Relaxed structures: HoVO4

Films of HoVO4 with (100) faces were cut to different thicknesses. Each has the bulk's composition, and bare surfaces. The in-plane lattice was held at the bulk's, and all atoms relaxed.

The (100) surface of HoVO4 (I41/amd), 3.6 Å film, spin-polarized, relaxed in PBEsol (our DFT code):
12
Lattice="7.1023 0 0 0 6.2161 0 0 0 15.6286" pbc="T T F"
O 3.551 5.072 6.554
O 0 5.806 6.554
O 2.247 1.147 7.814
O 4.856 1.147 7.814
Ho 0 1.422 7.814
Ho 3.551 3.24 7.814
O 1.304 3.515 7.814
O 5.798 3.515 7.814
V 0 4.678 7.814
V 3.551 6.2 7.814
O 3.551 5.072 9.074
O 0 5.806 9.074

The (100) surface of HoVO4 (I41/amd), 3.6 Å film, spin-polarized, relaxed in r2SCAN (VASP):
12
Lattice="7.1035 0 0 0 6.2946 0 0 0 15.6286" pbc="T T F"
O 3.552 5.133 6.555
O 0 5.883 6.555
O 2.257 1.159 7.814
O 4.847 1.159 7.814
Ho 0 1.444 7.814
Ho 3.552 3.277 7.814
O 1.295 3.562 7.814
O 5.808 3.562 7.814
V 0 4.744 7.814
V 3.552 6.271 7.814
O 3.552 5.133 9.074
O 0 5.883 9.074

The (100) surface of HoVO4 (I41/amd), 7.1 Å film, spin-polarized, relaxed in PBEsol (our DFT code):
24
Lattice="7.1023 0 0 0 6.2161 0 0 0 19.1797" pbc="T T F"
O 3.551 5.04 6.558
O 0 5.838 6.558
O 2.243 1.117 7.686
O 4.859 1.117 7.686
O 1.308 3.545 7.686
O 5.795 3.545 7.686
V 0 4.677 7.742
V 3.551 6.201 7.742
Ho 0 1.532 7.898
Ho 3.551 3.13 7.898
O 3.551 5.142 9.127
O 0 5.737 9.127
O 0 2.033 10.053
O 3.551 2.629 10.053
Ho 0 0.022 11.281
Ho 3.551 4.641 11.281
V 3.551 1.569 11.438
V 0 3.093 11.438
O 2.243 0.437 11.494
O 4.859 0.437 11.494
O 1.308 4.225 11.494
O 5.795 4.225 11.494
O 0 1.932 12.622
O 3.551 2.73 12.622
